Relaxed structures: Cd2SnO4

In Cd2SnO4, every Sn atom was replaced by Si, Ge or Pb. Each began in the structure of Cd2SnO4, and the atoms and the lattice relaxed within its symmetry.

Cd2SnO4 (Pbam), relaxed in r2SCAN (VASP):
{"group": "Pbam", "cell": {"a": 5.606, "b": 9.967, "c": 3.209}, "sites": [["Cd", "4g", 0.0599, 0.3234, 0], ["O", "4g", 0.2339, 0.0407, 0], ["O", "4h", 0.1358, 0.8084, 0.5], ["Sn", "2b", 0, 0, 0.5]]}

Cd2SnO4 (Pbam), relaxed in optPBE-vdW (VASP):
{"group": "Pbam", "cell": {"a": 5.679, "b": 10.125, "c": 3.253}, "sites": [["Cd", "4g", 0.0595, 0.3239, 0], ["O", "4g", 0.2352, 0.0396, 0], ["O", "4h", 0.1348, 0.8082, 0.5], ["Sn", "2b", 0, 0, 0.5]]}

Cd2SiO4 (Pbam), relaxed in r2SCAN (VASP):
{"group": "Pbam", "cell": {"a": 5.449, "b": 9.587, "c": 2.915}, "sites": [["Cd", "4g", 0.0554, 0.3277, 0], ["O", "4g", 0.207, 0.043, 0], ["O", "4h", 0.1184, 0.8299, 0.5], ["Si", "2b", 0, 0, 0.5]]}

Cd2SiO4 (Pbam), relaxed in optPBE-vdW (VASP):
{"group": "Pbam", "cell": {"a": 5.508, "b": 9.733, "c": 2.953}, "sites": [["Cd", "4g", 0.0548, 0.328, 0], ["O", "4g", 0.2074, 0.0424, 0], ["O", "4h", 0.1178, 0.8301, 0.5], ["Si", "2b", 0, 0, 0.5]]}

Cd2GeO4 (Pbam), relaxed in PBEsol (VASP):
{"group": "Pbam", "cell": {"a": 5.503, "b": 9.704, "c": 3.034}, "sites": [["Cd", "4g", 0.0611, 0.3266, 0], ["Ge", "2b", 0, 0, 0.5], ["O", "4g", 0.2206, 0.041, 0], ["O", "4h", 0.1216, 0.8194, 0.5]]}

Cd2GeO4 (Pbam), relaxed in optPBE-vdW (VASP):
{"group": "Pbam", "cell": {"a": 5.594, "b": 9.836, "c": 3.083}, "sites": [["Cd", "4g", 0.0613, 0.3266, 0], ["Ge", "2b", 0, 0, 0.5], ["O", "4g", 0.2198, 0.0414, 0], ["O", "4h", 0.1216, 0.8199, 0.5]]}

Cd2PbO4 (Pbam), relaxed in r2SCAN (VASP):
{"group": "Pbam", "cell": {"a": 5.71, "b": 9.983, "c": 3.324}, "sites": [["Cd", "4g", 0.0641, 0.3228, 0], ["O", "4g", 0.2472, 0.0381, 0], ["O", "4h", 0.1392, 0.7989, 0.5], ["Pb", "2b", 0, 0, 0.5]]}

Cd2PbO4 (Pbam), relaxed in PBEsol (VASP):
{"group": "Pbam", "cell": {"a": 5.689, "b": 9.975, "c": 3.315}, "sites": [["Cd", "4g", 0.0642, 0.3229, 0], ["O", "4g", 0.2495, 0.0362, 0], ["O", "4h", 0.1383, 0.7976, 0.5], ["Pb", "2b", 0, 0, 0.5]]}

Cd2PbO4 (Pbam), relaxed in optPBE-vdW (VASP):
{"group": "Pbam", "cell": {"a": 5.796, "b": 10.154, "c": 3.369}, "sites": [["Cd", "4g", 0.0636, 0.3235, 0], ["O", "4g", 0.2491, 0.0361, 0], ["O", "4h", 0.1373, 0.7981, 0.5], ["Pb", "2b", 0, 0, 0.5]]}

Cd2GeO4 (Pbam), held on the lattice of Cd2SnO4, relaxed in r2SCAN (VASP):
{"group": "Pbam", "cell": {"a": 5.605, "b": 9.968, "c": 3.209}, "sites": [["Cd", "4g", 0.064, 0.3252, 0], ["Ge", "2b", 0, 0, 0.5], ["O", "4g", 0.218, 0.041, 0], ["O", "4h", 0.1211, 0.8233, 0.5]]}

Cd2GeO4 (Pbam), held on the lattice of Cd2SnO4, relaxed in PBEsol (VASP):
{"group": "Pbam", "cell": {"a": 5.589, "b": 9.953, "c": 3.207}, "sites": [["Cd", "4g", 0.0644, 0.3257, 0], ["Ge", "2b", 0, 0, 0.5], ["O", "4g", 0.2204, 0.0388, 0], ["O", "4h", 0.1184, 0.8216, 0.5]]}

Cd2GeO4 (Pbam), held on the lattice of Cd2SnO4, relaxed in optPBE-vdW (VASP):
{"group": "Pbam", "cell": {"a": 5.68, "b": 10.124, "c": 3.253}, "sites": [["Cd", "4g", 0.0641, 0.3261, 0], ["Ge", "2b", 0, 0, 0.5], ["O", "4g", 0.2201, 0.0393, 0], ["O", "4h", 0.119, 0.8225, 0.5]]}
